Tetragonal CaPb2Te3 from first principles

This crystal was built from CaSn2S3 (I4/mmm) by replacing Sn by Pb, then replacing S by Te.

HSE06: hybrid DFT (VASP), gave the structure
r2SCAN: meta-GGA DFT (VASP), relaxed for itself
SevenNet-l3i5: machine-learned potential, relaxed for itself
MS2: meta-GGA DFT (VASP), relaxed for itself

Computing times, on virtual CPUs of a shared Intel Xeon server
Method | k-points | One run
HSE06 (VASP) | 4×4×4 | not given
r2SCAN (VASP) | 6×6×6 | not given
MS2 (VASP) | 6×6×6 | not given
TASK (GPAW) | 6×6×6 | 25 min on 2 CPUs
PBE0 (VASP) | 3×3×3 | not given
SevenNet-l3i5 | n/a | under 1 s on 1 CPU
One run is the wall time to compute the 6-atom cell from scratch, at fixed geometry with those k-points, plus any analysis of its bands, orbitals and charges, which differs between methods. Semilocal runs correct the energies, forces and stresses of HSE06 (VASP) for a coarse k-mesh, and a single run's time leaves them out.

Spin-orbit coupling is left out of the properties listed below, though the crystal holds Pb and Te. The HSE06 k-mesh is coarse, which can put its gap about 0.05 eV off.

Property | HSE06 | r2SCAN | SevenNet-l3i5 | MS2
Band gap (eV) | 1.59 | 1.46 | n/a | 1.12
Formation energy (eV/atom) | −0.920 | −0.975 | −0.819 | n/a
Volume per atom (Å³) | 34.02 | 34.28 | 34.82 | 33.17
Bulk modulus (GPa) | n/a | n/a | 34 | n/a
Harmonic-mean electron mass (m_e) | n/a | 0.173 | n/a | n/a

PBE0 typically makes a semiconductor's gap 0.5 eV too wide. The hybrid PBE0 in the program VASP disagrees on the band gap, giving 2.21 eV.

At 0 K, SevenNet-l3i5 finds no imaginary vibration in a supercell of 24 atoms.

The crystal is tetragonal (I4/mmm). Its primitive cell in POSCAR format:
CaPb2Te3
1.0
0 -4.5798 0
-4.5798 0 0
2.2899 -2.2899 -9.7316
Te Ca Pb
3 1 2
Direct
0.5 0.5 0
0.1649 0.8351 0.6702
0.8351 0.1649 0.3298
0 0 0
0.3337 0.6663 0.3326
0.6663 0.3337 0.6674

Ca has 6 Te at 3.21 to 3.24 Å.